Computed properties of PtPd2NiGe2 (P-4m2)

PtPd2NiGe2 was built from RuPd2NiGe2 (P-4m2; itself made from PdNiGe by substitution) by replacing Ru by Pt.

Method
We optimised the atoms and lattice with plane-wave PBE in Quantum ESPRESSO, keeping the symmetry. For comparison we relaxed it with the machine-learned potential MACE-MPA-0, LAK (VASP) and PBEsol (VASP).

Computing times, on virtual CPUs of a shared server
Method | k-points | One run
PBE (Quantum ESPRESSO) | 10×10×6 | 74 s on 6 CPUs
PBEsol (VASP) | 10×10×6 | not given
LAK (VASP) | 10×10×6 | not given
MACE-MPA-0 | n/a | under 1 s on 1 CPU
One run is the wall time to compute the 6-atom cell from scratch, at fixed geometry with those k-points, plus any analysis of its bands, orbitals and charges, which differs between methods.

The density of states is a broadened average over interpolated bands, and can be 20% or more from the value at the Fermi level itself. The properties listed below are for a state with no moment on Ni.

Structure
data_PtPd2NiGe2
_symmetry_space_group_name_H-M 'P-4m2'
_symmetry_Int_Tables_number 115
_cell_length_a 3.742
_cell_length_b 3.742
_cell_length_c 6.443
_cell_angle_alpha 90
_cell_angle_beta 90
_cell_angle_gamma 90
loop_
_atom_site_label
_atom_site_fract_x
_atom_site_fract_y
_atom_site_fract_z
Ni1 0.5 0.5 0
Ge1 0.5 0 0.2557
Pt1 0 0 0
Pd1 0 0.5 0.3641

Properties
Method | Formation energy (eV/atom) | Volume per atom (Å³) | Bulk modulus (GPa) | Density of states at E_F (states/eV per atom)
PBE | −0.459 | 15.04 | n/a | 0.18
MACE-MPA-0 | −0.460 | 15.03 | 164 | n/a
LAK | −0.427 | 15.48 | n/a | 0.17
PBEsol | −0.500 | 14.46 | n/a | 0.17

It has no band gap in PBE.

Stability
At 0 K, MACE-MPA-0 finds no imaginary vibration in a supercell of 48 atoms.